Tetragonal ScHf4 from first principles

ScHf4 was modelled from ScZr4 (I4/m) by replacing Zr by Hf.

How was it computed?
Our DFT code relaxed the cell in r2SCAN, with our DFT code's soft PAW datasets, plane waves to 500 eV, Gaussian smearing of 0.1 eV. A copy was also relaxed with PBEsol (our DFT code), the machine-learned potential PET-OMAD-S and TM (VASP).

Computing times, on virtual CPUs of a shared AMD EPYC server
Method | k-points | One run
r2SCAN (our DFT code) | 10×10×10 | 1.7 min on 1 CPU
r2SCAN (VASP) | 10×10×10 | not given
PBEsol (our DFT code) | 10×10×10 | 64 s on 1 CPU
r2SCAN+rVV10 (our DFT code) | 10×10×10 | 68 s on 1 CPU
TM (VASP) | 10×10×10 | not given
PET-OMAD-S | n/a | under 1 s on 1 CPU
One run is the wall time to compute the 5-atom cell from scratch, at fixed geometry with those k-points, plus any analysis of its bands, orbitals and charges, which differs between methods.

TM is Tao and Mo's meta-GGA, which comes from an expansion of the density matrix. The density of states is a broadened average over interpolated bands, and can be 20% or more from the value at the Fermi level itself.

Where are the atoms?
Tetragonal, I4/m (No. 87), with a = 7.115 Å, c = 4.476 Å
Sc 2a (0, 0, 0)
Hf 8h (0.197, 0.401, 0)

What does the calculation predict?
Property | r2SCAN | PBEsol | PET-OMAD-S | TM
Formation energy (eV/atom) | 0.092 | 0.069 | 0.049 | 0.091
Volume per atom (Å³) | 22.66 | 21.69 | 21.73 | 22.12
Bulk modulus (GPa) | n/a | 96 | 100 | n/a
Density of states within 0.4 eV of E_F (states/eV per atom) | 1.34 | 1.39 | n/a | 1.39
Shear modulus (GPa) | n/a | 43 | 36 | n/a
Debye temperature from elasticity (K) | n/a | 230 | 210 | n/a

It has no band gap in r2SCAN.

What is known of its stability?
At 0 K, r2SCAN finds no imaginary vibration at the zone centre. In r2SCAN it is unstable against its elements.